Relaxed structures: Ni2GeSi

The amount of Co in Ni2GeSi was varied, by putting it in place of one Ni atom (site 1 of 2) in cells of 32, 16 and 8 atoms. In each cell the atoms and the lattice relaxed.

Ni2GeSi (P21/m), relaxed in r2SCAN (our DFT code):
{"group": "P2_1/m", "cell": {"a": 5.184, "b": 3.406, "c": 5.713, "beta": 90.02}, "sites": [["Ge", "2e", 0.1876, 0.75, 0.5893], ["Ni", "2e", 0.0107, 0.75, 0.1809], ["Ni", "2e", 0.4985, 0.25, 0.7029], ["Si", "2e", 0.3167, 0.25, 0.0803]]}

Ni2GeSi (P21/m), relaxed in LDA (CP2K):
{"group": "P2_1/m", "cell": {"a": 5.11, "b": 3.38, "c": 5.591, "beta": 90.02}, "sites": [["Ge", "2e", 0.1873, 0.25, 0.4074], ["Ni", "2e", 0.0121, 0.25, 0.8206], ["Ni", "2e", 0.4973, 0.75, 0.3007], ["Si", "2e", 0.3166, 0.75, 0.9161]]}

Co substituting for Ni (site 1 of 2) in Ni2GeSi (P21/m), 6.25% Co, relaxed in PBEsol (our DFT code):
32
Lattice="-5.224 0 5.6822 5.2361 0 5.6935 -5.23 6.6898 -0.0056" pbc="T T T"
Ni -5.302 5.873 1.019
Ni -2.625 2.514 1.706
Ge -4.259 4.183 2.334
Ge 1 0.836 2.365
Ge -0.978 2.51 3.349
Ge -6.208 5.852 3.343
Ni -2.601 0.836 3.98
Co 2.632 0.836 3.985
Ni -2.602 4.173 3.972
Ni 0.06 0.836 4.669
Ni -5.156 4.176 4.663
Ni 0.074 4.186 4.668
Si -3.568 2.508 5.241
Si 1.676 2.491 5.217
Si -8.798 5.855 5.236
Si -3.554 5.871 5.212
Si -1.647 0.836 6.148
Si 3.55 0.836 6.112
Si -6.874 4.182 6.131
Si -1.644 4.181 6.137
Ni -5.295 2.489 6.707
Ni -0.045 2.509 6.702
Ni -5.275 5.854 6.696
Ni -2.615 2.517 7.397
Ni -7.845 5.846 7.391
Ni -2.619 5.848 7.393
Ge 0.994 0.836 8.025
Ge -4.253 4.18 8.022
Ge -0.981 2.494 9.044
Ge -6.211 5.869 9.039
Ni -2.596 4.189 9.66
Ni 0.082 0.836 10.359

Co substituting for Ni (site 1 of 2) in Ni2GeSi (P21/m), 12.5% Co, relaxed in PBEsol (our DFT code):
16
Lattice="-5.225 3.3386 -0.0071 5.225 3.3386 0.0071 -0.0076 -3.3386 -5.6868" pbc="T T T"
Si 3.541 0.835 -5.264
Si -1.658 0.835 -5.23
Ni -0.066 -0.856 -4.666
Ni -0.066 2.525 -4.666
Ni -2.628 2.51 -3.98
Ni 2.597 2.498 -3.973
Ge 0.968 0.835 -3.357
Ge -4.241 0.835 -3.32
Ge -0.996 2.483 -2.332
Ge 4.229 2.525 -2.325
Co -2.603 0.835 -1.708
Ni 2.62 0.835 -1.712
Ni 0.079 0.835 -1.016
Ni 0.051 4.173 -1.02
Si -3.556 2.484 -0.466
Si 1.669 2.524 -0.459

Co substituting for Ni (site 1 of 2) in Ni2GeSi (P21/m), 25% Co, relaxed in PBEsol (our DFT code):
8
Lattice="0 -3.2748 0 -5.2505 0 -0.0076 -0.0082 0 -5.7415" pbc="T T T"
Si -1.686 -2.456 -5.335
Ni -0.059 -0.819 -4.706
Ni -2.636 -0.819 -4.023
Ge -4.262 -2.456 -3.342
Ge -1.021 -0.819 -2.367
Co -2.62 -2.456 -1.725
Ni -5.188 -2.456 -1.038
Si -3.563 -0.819 -0.461

Co substituting for Ni (site 1 of 2) in Ni2GeSi (P21/m), 25% Co, relaxed in r2SCAN (our DFT code):
8
Lattice="0 -3.294 0 -5.2368 0 -0.0065 -0.0069 0 -5.7804" pbc="T T T"
Si -1.684 -2.47 -5.376
Ni -0.049 -0.823 -4.73
Ni -2.624 -0.823 -4.061
Ge -4.248 -2.47 -3.356
Ge -1.019 -0.823 -2.391
Co -2.617 -2.47 -1.723
Ni -5.184 -2.47 -1.053
Si -3.55 -0.823 -0.457

Co substituting for Ni (site 1 of 2) in Ni2GeSi (P21/m), 25% Co, relaxed in LDA (CP2K):
8
Lattice="0 -3.2529 0 -5.18 0 -0.0014 -0.0013 0 -5.6815" pbc="T T T"
Si -1.653 -2.44 -5.269
Ni -0.049 -0.813 -4.656
Ni -2.595 -0.813 -3.979
Ge -4.195 -2.44 -3.306
Ge -1.009 -0.813 -2.339
Co -2.582 -2.44 -1.705
Ni -5.122 -2.44 -1.02
Si -3.521 -0.813 -0.457
